Relaxed structures: PbCd3SeTe3

In PbCd3SeTe3, every Pb atom was replaced by Mg, Zn or Sn. Each began in the structure of PbCd3SeTe3, and the atoms and the lattice relaxed within its symmetry.

PbCd3SeTe3 (R3m), unstable to distortion according to a learned potential, relaxed in r2SCAN (VASP):
{"group": "R3m", "cell": {"a": 4.654, "c": 46.737}, "sites": [["Cd", "3a", 0, 0, 0.2512], ["Cd", "3a", 0, 0, 0.5039], ["Cd", "3a", 0, 0, 0.9983], ["Pb", "3a", 0, 0, 0.747], ["Se", "3a", 0, 0, 0.0557], ["Te", "3a", 0, 0, 0.3123], ["Te", "3a", 0, 0, 0.5649], ["Te", "3a", 0, 0, 0.8168]]}

PbCd3SeTe3 (R3m), unstable to distortion according to a learned potential, relaxed in PBEsol (VASP):
{"group": "R3m", "cell": {"a": 4.612, "c": 46.221}, "sites": [["Cd", "3a", 0, 0, 0.0017], ["Cd", "3a", 0, 0, 0.4962], ["Cd", "3a", 0, 0, 0.7489], ["Pb", "3a", 0, 0, 0.2529], ["Se", "3a", 0, 0, 0.9442], ["Te", "3a", 0, 0, 0.1833], ["Te", "3a", 0, 0, 0.4352], ["Te", "3a", 0, 0, 0.6877]]}

MgCd3SeTe3 (R3m), relaxed in r2SCAN (VASP):
{"group": "R3m", "cell": {"a": 4.534, "c": 44.492}, "sites": [["Cd", "3a", 0, 0, 0.0049], ["Cd", "3a", 0, 0, 0.2514], ["Cd", "3a", 0, 0, 0.4981], ["Mg", "3a", 0, 0, 0.7455], ["Se", "3a", 0, 0, 0.0649], ["Te", "3a", 0, 0, 0.3151], ["Te", "3a", 0, 0, 0.5618], ["Te", "3a", 0, 0, 0.8084]]}

ZnCd3SeTe3 (R3m), relaxed in r2SCAN (VASP):
{"group": "R3m", "cell": {"a": 4.479, "c": 44.255}, "sites": [["Cd", "3a", 0, 0, 0.503], ["Cd", "3a", 0, 0, 0.7484], ["Cd", "3a", 0, 0, 0.9937], ["Se", "3a", 0, 0, 0.9338], ["Te", "3a", 0, 0, 0.1937], ["Te", "3a", 0, 0, 0.4394], ["Te", "3a", 0, 0, 0.6848], ["Zn", "3a", 0, 0, 0.2533]]}

ZnCd3SeTe3 (R3m), relaxed in PBEsol (VASP):
{"group": "R3m", "cell": {"a": 4.441, "c": 43.806}, "sites": [["Cd", "3a", 0, 0, 0.0062], ["Cd", "3a", 0, 0, 0.2516], ["Cd", "3a", 0, 0, 0.4971], ["Se", "3a", 0, 0, 0.0663], ["Te", "3a", 0, 0, 0.3152], ["Te", "3a", 0, 0, 0.5607], ["Te", "3a", 0, 0, 0.8064], ["Zn", "3a", 0, 0, 0.7465]]}

SnCd3SeTe3 (R3m), unstable to distortion according to a learned potential, relaxed in PBEsol (VASP):
{"group": "R3m", "cell": {"a": 4.634, "c": 45.219}, "sites": [["Cd", "3a", 0, 0, 0.0002], ["Cd", "3a", 0, 0, 0.4978], ["Cd", "3a", 0, 0, 0.7491], ["Se", "3a", 0, 0, 0.9413], ["Sn", "3a", 0, 0, 0.2543], ["Te", "3a", 0, 0, 0.1851], ["Te", "3a", 0, 0, 0.4356], ["Te", "3a", 0, 0, 0.6867]]}
